Relaxed structures: Cu2GeSe3

In Cu2GeSe3, one Cu atom in 10 was replaced by Mn or Pd. All runs used one cell of 30 atoms, in which the atoms and the lattice relaxed.

Mn substituting for Cu in Cu2GeSe3 (Imm2), 1 in 10, spin-polarized, relaxed in r2SCAN:
30
Lattice="-6.1214 5.8697 2.7483 6.121 5.8712 -2.7522 -8.1604 0.0021 -5.498" pbc="T T T"
Se -4.088 5.87 -6.907
Cu -8.164 3.932 -5.464
Cu -4.082 3.937 -5.464
Cu -4.073 7.833 -5.494
Se -10.202 3.881 -4.204
Se -6.124 3.878 -4.213
Se -2.034 3.882 -4.216
Se -6.108 7.862 -4.223
Se -2.04 7.865 -4.222
Se -10.111 7.847 -4.148
Ge -6.151 5.873 -2.916
Ge -2.004 5.875 -2.916
Ge 2.039 5.923 -2.862
Cu -2.083 1.963 -2.762
Ge -10.198 5.83 -2.837
Cu -6.148 9.775 -2.77
Cu -2.01 9.775 -2.764
Cu -6.124 1.97 -2.73
Se -4.091 2.009 -1.459
Se -4.079 5.795 -1.488
Se -0.001 9.744 -1.463
Se -4.079 9.842 -1.522
Se -0.091 1.97 -1.398
Se -12.243 5.881 -1.408
Se -8.148 5.87 -1.418
Se -0.006 5.859 -1.424
Cu -4.08 3.902 0.045
Cu 0.039 7.82 -0.022
Mn -4.081 7.857 0.024
Ge -6.129 5.823 2.66

Mn substituting for Cu in Cu2GeSe3 (Imm2), 1 in 10, spin-polarized, relaxed in PBEsol (doubtful: it relaxed to a cell whose proportions differ from the given one's by over 8%):
30
Lattice="-6.0829 5.8311 2.7187 6.0824 5.8329 -2.7233 -8.109 0.0025 -5.4395" pbc="T T T"
Se -4.066 5.835 -6.812
Cu -8.078 7.772 -5.453
Cu -8.108 3.899 -5.412
Cu -4.057 3.906 -5.415
Cu -4.052 7.781 -5.433
Se -10.134 3.83 -4.179
Se -6.083 3.829 -4.182
Se -2.026 3.834 -4.185
Se -6.074 7.833 -4.191
Se -2.028 7.838 -4.195
Se -10.068 7.82 -4.136
Ge -6.108 5.834 -2.877
Ge -1.996 5.84 -2.883
Ge -10.134 5.796 -2.813
Ge 2.024 5.879 -2.83
Cu -6.084 1.955 -2.7
Cu -2.062 1.95 -2.725
Cu -6.103 9.712 -2.731
Cu -2.006 9.711 -2.725
Se -4.063 2.019 -1.458
Se -4.055 9.735 -1.505
Se -0.001 9.657 -1.463
Se -0.067 1.981 -1.417
Se -12.163 5.84 -1.369
Se -8.095 5.831 -1.376
Se -4.051 5.78 -1.431
Se -0.009 5.821 -1.383
Cu -4.055 3.887 0.041
Mn -4.054 7.807 0.025
Ge -6.086 5.79 2.627

Pd substituting for Cu in Cu2GeSe3 (Imm2), 1 in 10, relaxed in r2SCAN:
30
Lattice="-5.9566 5.8907 2.8003 5.9506 5.8787 -2.7881 -7.9365 -0.0016 -5.5847" pbc="T T T"
Se -4.023 5.857 -6.992
Cu -3.969 3.895 -5.554
Cu -7.926 7.842 -5.561
Cu -3.968 7.838 -5.595
Se -5.974 3.87 -4.262
Se -1.964 3.857 -4.276
Se -9.932 3.9 -4.23
Se -9.874 7.895 -4.201
Se -5.939 7.869 -4.246
Se -1.991 7.864 -4.245
Ge -5.92 5.86 -2.953
Ge -1.998 5.851 -2.966
Ge 1.967 5.894 -2.982
Ge -9.895 5.895 -2.919
Cu -5.958 1.971 -2.795
Cu -1.996 1.962 -2.796
Cu -5.96 9.811 -2.832
Cu -1.956 9.778 -2.788
Se -3.977 2.034 -1.459
Se -3.974 9.83 -1.527
Se -0.058 2.028 -1.417
Se -11.923 5.909 -1.429
Se -7.878 5.869 -1.396
Se -3.952 5.851 -1.428
Se -0.012 5.885 -1.429
Se -0.001 9.77 -1.425
Cu -3.979 3.917 0.022
Cu -0.031 3.93 0.015
Pd -3.976 7.89 0.012
Ge -5.992 5.907 2.65

Pd substituting for Cu in Cu2GeSe3 (Imm2), 1 in 10, relaxed in PBEsol (doubtful: it relaxed to a cell whose proportions differ from the given one's by over 8%):
30
Lattice="-5.9479 5.8553 2.7662 5.9414 5.8417 -2.7516 -7.9277 -0.0025 -5.5209" pbc="T T T"
Se -4.017 5.822 -6.886
Cu -3.968 3.878 -5.488
Cu -7.905 7.793 -5.497
Cu -3.961 7.788 -5.527
Se -5.96 0.019 -4.158
Se -5.968 3.821 -4.232
Se -1.965 3.812 -4.246
Se -9.92 3.854 -4.201
Se -5.926 7.843 -4.211
Se -1.992 7.836 -4.209
Se -9.854 7.871 -4.175
Ge -5.912 5.822 -2.911
Ge -1.995 5.813 -2.92
Ge -9.883 5.861 -2.881
Ge 1.964 5.853 -2.94
Cu -2.007 1.947 -2.77
Cu -5.955 1.956 -2.76
Cu -5.952 9.753 -2.794
Cu -1.958 9.716 -2.747
Se -3.977 2.041 -1.462
Se -3.971 9.732 -1.518
Se -0.07 2.043 -1.425
Se -7.873 5.83 -1.356
Se -3.948 5.818 -1.375
Se -0.008 5.853 -1.384
Se -0.002 9.69 -1.425
Cu -3.972 3.89 0.023
Cu -0.029 3.914 0.017
Pd -3.971 7.826 0.025
Ge -5.983 5.877 2.62
